Relaxed structures: SnC

One point defect at a time was put into strained SnC: C vacancy; H interstitial. The perfect cell has 32 atoms. Its lattice was held, and the atoms relaxed.

SnC (I-4m2), under -1.5% of biaxial strain in the (001) plane, relaxed in PBEsol (GPAW):
{"group": "I-4m2", "cell": {"a": 3.502, "c": 5.096}, "sites": [["C", "2a", 0, 0, 0], ["Sn", "2d", 0, 0.5, 0.75]]}

A neutral C vacancy in SnC (I-4m2), under -1.5% of biaxial strain in the (001) plane, 32-atom cell, relaxed in PBEsol (GPAW):
{"group": "I-42m", "cell": {"a": 9.904, "c": 10.193}, "sites": [["C", "2b", 0, 0, 0.5], ["C", "4c", 0, 0.5, 0], ["C", "8i", 0.2365, 0.2365, 0.9984], ["C", "16j", 0.0005, 0.2523, 0.2576], ["Sn", "8i", 0.1103, 0.1103, 0.8628], ["Sn", "8i", 0.1312, 0.1312, 0.3801], ["Sn", "16j", 0.1213, 0.3716, 0.1243]]}

A neutral H interstitial in SnC (I-4m2), under -1.5% of biaxial strain in the (001) plane, 32-atom cell, spin-polarized, relaxed in PBEsol (GPAW):
33
Lattice="7.003 0 5.0964 0 -7.003 5.0964 0 -7.003 -5.0964" pbc="T T T"
Sn 1.696 -7.006 -3.779
C 1.727 -8.751 -2.544
Sn 3.501 -8.687 -1.306
Sn 0.001 -5.238 -1.289
C 0.02 -10.479 -0.039
C 3.501 -10.443 0.001
C 3.501 -6.957 -0.019
Sn 1.745 -6.996 1.24
Sn 5.258 -6.996 1.24
Sn 1.731 -3.446 1.211
Sn 1.751 -10.492 1.258
C 1.747 -12.233 2.534
C 1.754 -8.734 2.519
C 5.249 -8.735 2.519
C 1.68 -5.23 2.465
C 5.322 -5.23 2.465
Sn 3.501 -4.761 3.425
Sn 3.501 -12.219 3.793
Sn 3.502 -8.754 3.778
Sn 0.014 -8.729 3.799
Sn 6.989 -8.729 3.799
H 3.504 -6.212 4.788
C 3.501 -10.484 5.061
C 0.007 -6.986 5.073
C 6.996 -6.987 5.073
C 6.983 -3.476 5.058
C 3.502 -7.203 5.27
Sn 5.272 -10.449 6.307
Sn 5.308 -7.006 6.415
Sn 5.252 -3.489 6.354
C 5.276 -8.751 7.65
C 5.256 -5.23 7.631
Sn 7.002 -5.238 8.904
